Relaxed structures: MgWO4

Films of MgWO4 with (001) faces were cut to different thicknesses. Each has the bulk's composition, and bare surfaces. The in-plane lattice was held at the bulk's, and all atoms relaxed.

MgWO4 (P2/c), relaxed in PBE (VASP):
{"group": "P2/c", "cell": {"a": 4.733, "b": 5.752, "c": 4.981, "beta": 90.67}, "sites": [["Mg", "2e", 0, 0.3294, 0.25], ["O", "4g", 0.2421, 0.3757, 0.6004], ["O", "4g", 0.2846, 0.1082, 0.0644], ["W", "2f", 0.5, 0.1802, 0.75]]}

The (001) surface of MgWO4 (P2/c), 5.0 Å film, relaxed in PBE (VASP):
12
Lattice="4.7328 0 0 0 5.7519 0 0 0 17.3387" pbc="T T F"
O 1.355 2.863 6.548
O 1.351 0.013 6.553
W 1.908 4.313 7.433
Mg 0.485 1.44 7.541
O 3.69 4.318 7.753
O 3.391 1.446 8.218
O 1.283 4.306 9.121
O 0.985 1.434 9.585
Mg 4.19 4.312 9.798
W 2.766 1.439 9.906
O 3.32 2.889 10.791
O 3.323 5.739 10.785

The (001) surface of MgWO4 (P2/c), 7.5 Å film, relaxed in PBE (VASP):
18
Lattice="4.7328 0 0 0 5.7519 0 0 0 19.829" pbc="T T F"
O 1.553 0.425 6.483
O 1.204 3.42 6.629
Mg 0.152 1.868 7.381
W 2.076 4.73 7.452
O 3.644 3.818 7.857
O 3.364 0.746 8.373
O 1.261 5.085 9.081
O 1.117 2.23 9.159
W 2.323 1.096 9.914
Mg 4.689 3.808 9.914
O 3.529 2.23 10.67
O 3.384 5.085 10.748
O 1.281 0.746 11.456
O 1.001 3.818 11.972
Mg 4.493 1.868 12.448
W 2.569 4.73 12.377
O 3.441 3.42 13.2
O 3.093 0.425 13.346

The (001) surface of MgWO4 (P2/c), 10.0 Å film, relaxed in PBE (VASP):
24
Lattice="4.7328 0 0 0 5.7519 0 0 0 22.3192" pbc="T T F"
O 1.703 5.669 6.346
O 1.169 2.87 6.563
Mg 0.507 1.235 7.427
W 1.945 4.243 7.407
O 3.613 3.757 7.879
O 3.518 0.766 8.373
O 1.183 4.937 8.946
O 1.209 2.012 9.183
Mg 4.556 3.738 9.832
W 2.57 0.967 9.898
O 3.593 2.181 10.732
O 3.265 5.091 10.74
O 1.351 0.661 11.579
O 1.023 3.571 11.588
W 2.046 4.785 12.421
Mg 0.06 2.014 12.487
O 3.407 3.74 13.137
O 3.433 0.815 13.373
O 1.098 4.986 13.946
O 1.003 1.995 14.44
W 2.671 1.509 14.912
Mg 4.109 4.517 14.892
O 3.447 2.882 15.756
O 2.913 0.083 15.973
